Relaxed structures: MoSO6

Hydrostatic pressure was applied to MoSO6. The atoms and the lattice relaxed at each pressure.

MoSO6 (Pmn21), at 0.5 GPa, relaxed in rev-vdW-DF2 (VASP):
{"group": "Pmn2_1", "cell": {"a": 3.078, "b": 16.808, "c": 4.146}, "sites": [["Mo", "2a", 0, 0.1322, 0.3106], ["O", "2a", 0, 0.0331, 0.3877], ["O", "2a", 0, 0.1368, 0.893], ["O", "2a", 0, 0.3621, 0.4931], ["O", "2a", 0, 0.5444, 0.3292], ["O", "2a", 0, 0.6931, 0.4386], ["O", "2a", 0, 0.8112, 0.9188], ["S", "2a", 0, 0.6255, 0.229]]}

MoSO6 (Pmn21), at 1 GPa, relaxed in rev-vdW-DF2 (VASP):
{"group": "Pmn2_1", "cell": {"a": 3.075, "b": 16.541, "c": 4.135}, "sites": [["Mo", "2a", 0, 0.1324, 0.3149], ["O", "2a", 0, 0.0317, 0.3915], ["O", "2a", 0, 0.1373, 0.8962], ["O", "2a", 0, 0.3605, 0.4904], ["O", "2a", 0, 0.5424, 0.3163], ["O", "2a", 0, 0.6925, 0.4427], ["O", "2a", 0, 0.81, 0.923], ["S", "2a", 0, 0.6254, 0.225]]}

MoSO6 (Pmn21), at 1.5 GPa, relaxed in rev-vdW-DF2 (VASP) (doubtful):
{"group": "Pmn2_1", "cell": {"a": 3.072, "b": 16.329, "c": 4.124}, "sites": [["Mo", "2a", 0, 0.1326, 0.3179], ["O", "2a", 0, 0.0306, 0.3942], ["O", "2a", 0, 0.1377, 0.8981], ["O", "2a", 0, 0.3595, 0.4885], ["O", "2a", 0, 0.5406, 0.3077], ["O", "2a", 0, 0.692, 0.4455], ["O", "2a", 0, 0.809, 0.926], ["S", "2a", 0, 0.6251, 0.2221]]}
